Relaxed structures: Sn3SiGe4

In Sn3SiGe4, one Sn atom in 12 was replaced by Al, Ga or Sb. All runs used one cell of 32 atoms, in which the atoms and the lattice relaxed.

Al substituting for Sn in Sn3SiGe4 (P-43m), 1 in 12, relaxed in PBE:
{"group": "I-42m", "cell": {"a": 12.057, "c": 12.053}, "sites": [["Al", "2a", 0, 0, 0], ["Ge", "8i", 0.1253, 0.1253, 0.8897], ["Ge", "8i", 0.132, 0.132, 0.3807], ["Ge", "16j", 0.1321, 0.3679, 0.6191], ["Si", "8i", 0.2486, 0.2486, 0.9986], ["Sn", "2b", 0, 0, 0.5], ["Sn", "4c", 0, 0.5, 0], ["Sn", "16j", 0.0021, 0.2477, 0.7521]]}

Ga substituting for Sn in Sn3SiGe4 (P-43m), 1 in 12, relaxed in PBE:
{"group": "I-42m", "cell": {"a": 12.052, "c": 12.059}, "sites": [["Ga", "2a", 0, 0, 0], ["Ge", "8i", 0.1245, 0.1245, 0.8896], ["Ge", "8i", 0.1323, 0.1323, 0.381], ["Ge", "16j", 0.1321, 0.3679, 0.1192], ["Si", "8i", 0.2481, 0.2481, 0.9988], ["Sn", "2b", 0, 0, 0.5], ["Sn", "4c", 0, 0.5, 0], ["Sn", "16j", 0.0018, 0.2476, 0.752]]}

Sb substituting for Sn in Sn3SiGe4 (P-43m), 1 in 12, relaxed in PBE:
{"group": "I-42m", "cell": {"a": 12.157, "c": 12.142}, "sites": [["Ge", "8i", 0.132, 0.132, 0.3827], ["Ge", "8i", 0.1332, 0.1332, 0.8795], ["Ge", "16j", 0.1311, 0.3681, 0.6187], ["Sb", "2a", 0, 0, 0], ["Si", "8i", 0.2498, 0.2498, 0.502], ["Sn", "2b", 0, 0, 0.5], ["Sn", "4c", 0, 0.5, 0], ["Sn", "16j", 0.002, 0.2503, 0.2506]]}
